Relaxed structures: Hf2GeSiO8

One point defect at a time was put into Hf2GeSiO8: Hf vacancy (site 2 of 2); O interstitial. The perfect cell has 48 atoms. Its lattice was held, and the atoms relaxed.

A neutral Hf vacancy (site 2 of 2) in Hf2GeSiO8 (I-4m2), 48-atom cell, spin-polarized, relaxed in PBEsol:
{"group": "I-42m", "cell": {"a": 9.38, "c": 12.21}, "sites": [["Ge", "8i", 0.2427, 0.2427, 0.3784], ["Hf", "2a", 0, 0, 0], ["Hf", "4d", 0, 0.5, 0.25], ["Hf", "8i", 0.2495, 0.2495, 0.6253], ["O", "8i", 0.0921, 0.0921, 0.1546], ["O", "8i", 0.1011, 0.1011, 0.6831], ["O", "8i", 0.1517, 0.1517, 0.4828], ["O", "8i", 0.1563, 0.1563, 0.9706], ["O", "16j", 0.0911, 0.4078, 0.0898], ["O", "16j", 0.1469, 0.3371, 0.2787], ["Si", "4c", 0, 0.5, 0], ["Si", "4e", 0, 0, 0.2442]]}

A neutral O interstitial in Hf2GeSiO8 (I-4m2), 48-atom cell, relaxed in PBEsol:
49
Lattice="6.6328 0 -6.1052 0 6.6328 -6.1052 6.6328 0 6.1052" pbc="T T T"
O 6.688 5.405 -10.354
O 7.81 6.564 -7.872
Si 6.622 3.324 -7.617
Hf 3.275 6.624 -7.63
Hf 9.876 6.599 -7.527
O 9.874 4.55 -7.301
O 6.606 2.106 -6.521
O 6.64 4.521 -6.496
Hf 6.604 0.017 -6.088
Ge 3.326 3.313 -6.095
Ge 9.959 3.313 -6.08
Hf 6.573 6.622 -6.092
O 4.499 6.428 -5.758
O 11.137 6.615 -5.628
O 2.062 3.315 -4.892
O 4.563 3.33 -4.873
O 8.703 3.28 -4.87
O 11.221 3.552 -4.914
Hf 6.623 3.334 -4.556
Si 3.319 6.568 -4.624
O 6.576 1.272 -4.241
O 6.604 5.399 -4.237
O 3.289 1.228 -3.457
O 3.348 5.432 -3.457
O 9.879 5.429 -3.44
O 9.21 1.112 -3.22
Ge 6.612 0.015 -3.038
Hf 3.306 3.322 -3.035
Hf 9.925 3.352 -3.04
O 1.204 3.299 -2.614
O 5.391 3.342 -2.599
O 7.815 3.376 -2.613
O 12.042 3.378 -2.614
O 5.338 0.003 -1.861
O 5.318 6.63 -1.806
Si 6.611 3.343 -1.507
O 3.354 2.05 -1.169
O 10.017 2.057 -1.19
O 9.888 4.553 -1.211
O 6.6 2.114 -0.418
O 6.642 4.555 -0.409
O 2.091 0.025 0.413
O 8.705 0.01 0.463
Hf 6.628 3.345 1.537
Si 9.918 0.008 1.564
O 6.548 1.266 1.845
O 3.907 1.365 2.218
Ge 6.56 0.022 3.076
O 7.834 0.042 4.266
